Computed properties of Y3SbS2 (Immm)

Y3SbS2 was modelled from Y3SbTe2 (Immm) by replacing Te by S.

Method
Structure relaxed by r2SCAN in a DFT program. Relaxed separately: PBEsol, the machine-learned potential MACE-MPA-0 and the hybrid HSEsol.

Computing times, on virtual CPUs of a shared Intel Xeon server
Method | k-points | One run
r2SCAN | 8×8×8 | 3.2 min on 1 CPU
PBEsol | 8×8×8 | 76 s on 1 CPU
r2SCAN+D3(BJ) | 8×8×8 | 1.6 min on 1 CPU
HSEsol | 7×7×7 | 77 s on 6 CPUs
HSE06 | 7×7×7 | 87 s on 6 CPUs
MACE-MPA-0 | n/a | under 1 s on 1 CPU
One run is the wall time to compute the 6-atom cell from scratch, at fixed geometry with those k-points, plus any analysis of its bands, orbitals and charges, which differs between methods.

The formation energy's elemental references include the S8 molecule. HSEsol tends to make a metal's bands too wide and its moments too large, so a GGA is often nearer to measurement. HSEsol is HSE06's screened hybrid on PBEsol in place of PBE. The density of states is a broadened average over interpolated bands, and can be 20% or more from the value at the Fermi level itself.

Structure
{"space_group": "Immm (No. 71)", "abc_angstrom": [4.069, 5.824, 12.193], "angles": [90, 90, 90], "sites": [["Y", "2a", 0, 0, 0], ["Y", "4i", 0, 0, 0.319], ["Sb", "2d", 0, 0.5, 0], ["S", "4j", 0.5, 0, 0.164]]}

Stability
At 0 K, r2SCAN finds no imaginary vibration at the zone centre.

Properties
Property | r2SCAN | PBEsol | MACE-MPA-0 | HSEsol
Formation energy (eV/atom) | −1.944 | −1.776 | −1.674 | n/a
Volume per atom (Å³) | 24.08 | 23.14 | 24.11 | 23.19
Bulk modulus (GPa) | n/a | 85 | 74 | n/a
Density of states at E_F (states/eV per atom) | 0.40 | 0.39 | n/a | 0.34
Shear modulus (GPa) | n/a | 47 | 41 | n/a
Debye temperature from elasticity (K) | n/a | 341 | 322 | n/a
Highest phonon at Γ (cm⁻¹) | 267 | 281 | 235 | n/a

It has no band gap in r2SCAN, and the states at the Fermi level are mainly Y d. It has none in HSEsol or HSE06 either.